Relaxed structures from a DFT study of Ge (Fd-3m) with Sb on 0.781% of the Ge sites (3.4×10²⁰ cm⁻³); periodic array of neutral dopants, at the undoped r2SCAN lattice

They can include metastable forms, forms that only their symmetry keeps from distorting, and reference structures, such as a clean host or a free molecule. Many lattices were held, and may come from another functional.

A doped cell (127 Ge and 1 Sb atoms), relaxed in r2SCAN on the undoped crystal's lattice:
128
Lattice="0 11.353 11.353 11.353 0 11.353 11.353 11.353 0" pbc="T T T"
Ge 0.74 0.726 0.74
Ge 3.552 3.552 0.713
Ge 6.382 6.382 0.713
Ge 9.208 9.194 0.74
Ge 3.548 0.716 3.548
Ge 6.382 3.552 3.544
Ge 3.548 6.386 3.548
Ge 9.218 6.386 3.548
Ge 0.713 3.552 3.552
Ge 6.382 9.221 3.552
Ge 12.062 9.225 3.553
Ge 9.224 12.063 3.558
Ge 4.966 4.967 4.966
Ge 7.806 7.807 4.969
Ge 10.644 10.643 4.972
Ge 13.48 13.481 4.969
Ge 6.356 0.726 6.356
Ge 3.544 3.552 6.382
Ge 9.208 3.578 6.356
Ge 0.713 6.382 6.382
Ge 6.382 6.39 6.382
Ge 12.062 6.392 6.387
Ge 3.552 9.221 6.382
Ge 9.222 9.226 6.388
Ge 14.895 9.225 6.387
Ge 6.388 12.06 6.388
Ge 12.061 12.065 6.388
Ge 9.227 14.899 6.388
Ge 7.806 4.981 7.806
Ge 4.969 7.807 7.806
Ge 10.644 7.811 7.804
Ge 7.806 10.645 7.806
Ge 13.476 10.643 7.804
Ge 10.642 13.48 7.806
Ge 16.306 13.481 7.806
Ge 13.48 16.318 7.806
Sb 9.224 0.71 9.224
Ge 6.356 3.578 9.208
Ge 12.093 3.578 9.241
Ge 3.548 6.386 9.218
Ge 9.224 6.397 9.224
Ge 14.901 6.386 9.231
Ge 0.74 9.194 9.208
Ge 6.388 9.226 9.222
Ge 12.061 9.226 9.227
Ge 17.709 9.194 9.241
Ge 3.558 12.063 9.224
Ge 9.224 12.063 9.224
Ge 14.89 12.063 9.224
Ge 6.388 14.899 9.227
Ge 12.061 14.899 9.222
Ge 9.224 17.728 9.224
Ge 10.642 4.981 10.642
Ge 7.804 7.811 10.644
Ge 13.48 7.807 10.642
Ge 4.972 10.643 10.644
Ge 10.642 10.645 10.642
Ge 16.306 10.644 10.642
Ge 7.806 13.48 10.642
Ge 13.476 13.483 10.644
Ge 10.644 16.314 10.644
Ge 19.058 13.581 10.743
Ge 16.307 16.332 10.65
Ge 13.494 19.146 10.65
Ge 9.241 3.578 12.093
Ge 6.387 6.392 12.062
Ge 12.066 6.39 12.066
Ge 3.553 9.225 12.062
Ge 9.227 9.226 12.061
Ge 14.897 9.221 12.066
Ge 17.709 12.046 12.093
Ge 6.388 12.065 12.061
Ge 12.061 12.06 12.061
Ge 9.222 14.899 12.061
Ge 14.895 14.9 12.062
Ge 12.062 17.733 12.062
Ge 13.482 4.967 13.482
Ge 10.642 7.807 13.48
Ge 16.319 7.805 13.482
Ge 7.804 10.643 13.476
Ge 13.48 10.644 13.48
Ge 19.159 10.644 13.495
Ge 4.969 13.481 13.48
Ge 10.644 13.483 13.476
Ge 16.307 13.489 13.494
Ge 21.995 13.481 13.495
Ge 7.806 16.318 13.48
Ge 13.483 16.321 13.483
Ge 19.151 16.332 13.494
Ge 10.65 19.146 13.494
Ge 16.319 19.157 13.483
Ge 13.494 21.99 13.494
Ge 9.231 6.386 14.901
Ge 6.387 9.225 14.895
Ge 12.066 9.221 14.897
Ge 9.224 12.063 14.89
Ge 14.901 12.056 14.901
Ge 12.062 14.9 14.895
Ge 17.74 14.9 14.906
Ge 14.901 17.739 14.901
Ge 13.482 7.805 16.319
Ge 10.642 10.644 16.306
Ge 16.322 10.644 16.322
Ge 7.806 13.481 16.306
Ge 13.494 13.489 16.307
Ge 19.157 13.483 16.325
Ge 10.65 16.332 16.307
Ge 16.319 16.321 16.319
Ge 21.995 16.318 16.322
Ge 19.151 19.146 16.307
Ge 13.483 19.157 16.319
Ge 16.307 21.99 16.307
Ge 9.241 9.194 17.709
Ge 12.093 12.046 17.709
Ge 14.906 14.9 17.74
Ge 17.74 17.733 17.74
Ge 10.743 13.581 19.058
Ge 19.058 21.897 19.058
Ge 13.495 10.644 19.159
Ge 16.325 13.483 19.157
Ge 13.494 16.332 19.151
Ge 19.157 16.314 19.157
Ge 16.307 19.146 19.151
Ge 21.995 19.145 19.159
Ge 13.495 13.481 21.995
Ge 16.322 16.318 21.995
Ge 19.159 19.145 21.995
Ge 22.096 21.897 22.096
